Trigonal Cs6OI4 from first principles

Cs6OI4 was modelled from Cs6OCl4 (R-3c) by replacing Cl by I.

Method
The geometry is from PBE (VASP, 520 eV cutoff) under symmetry constraints. Single-point runs followed with the hybrid HSE06@PBE (GPAW) and r2SCAN+D4 (VASP). Values from the machine-learned potential MACE-MPA-0 follow a separate relaxation.

Computing times, on virtual CPUs of a shared server
Method | k-points | One run
PBE (VASP) | 2×2×2 | not given
r2SCAN+D4 (VASP) | 2×2×2 | not given
HSE06@PBE (GPAW) | 1×1×1 | 63 s on 8 CPUs
MACE-MPA-0 | n/a | under 1 s on 1 CPU
One run is the wall time to compute the 22-atom cell from scratch, at fixed geometry with those k-points, plus any analysis of its bands, orbitals and charges, which differs between methods.

Spin-orbit coupling is left out of the properties listed below, though the crystal holds I. The formation energy's elemental references include the I2 molecule.

Structure
data_Cs6OI4
_symmetry_space_group_name_H-M 'R-3c'
_symmetry_Int_Tables_number 167
_cell_length_a 14.707
_cell_length_b 14.707
_cell_length_c 18.7
_cell_angle_alpha 90
_cell_angle_beta 90
_cell_angle_gamma 120
loop_
_atom_site_label
_atom_site_fract_x
_atom_site_fract_y
_atom_site_fract_z
O1 0 0 0
I1 0 0 0.25
I2 0 0.3736 0.25
Cs1 0.1748 0.0251 0.0915

Cs has 5 I at 3.82 to 4.31 and 1 O at 2.95 Å.

Properties
Band gap (eV): PBE gives 1.87, HSE06@PBE gives 3.23, r2SCAN+D4 gives 2.23
Formation energy (eV/atom): PBE gives −1.502, MACE-MPA-0 gives −1.536
Volume per atom (Å³): PBE gives 53.08, MACE-MPA-0 gives 51.53
Bulk modulus (GPa): MACE-MPA-0 gives 9
Harmonic-mean electron mass (m_e): PBE gives 0.354

In PBE the gap is direct; the valence edge is mainly O p. Local-orbital LDA in the program SIESTA disagrees on the volume per atom, giving 44.45 Å³.

Stability
At 0 K, MACE-MPA-0 finds no imaginary vibration at the zone centre.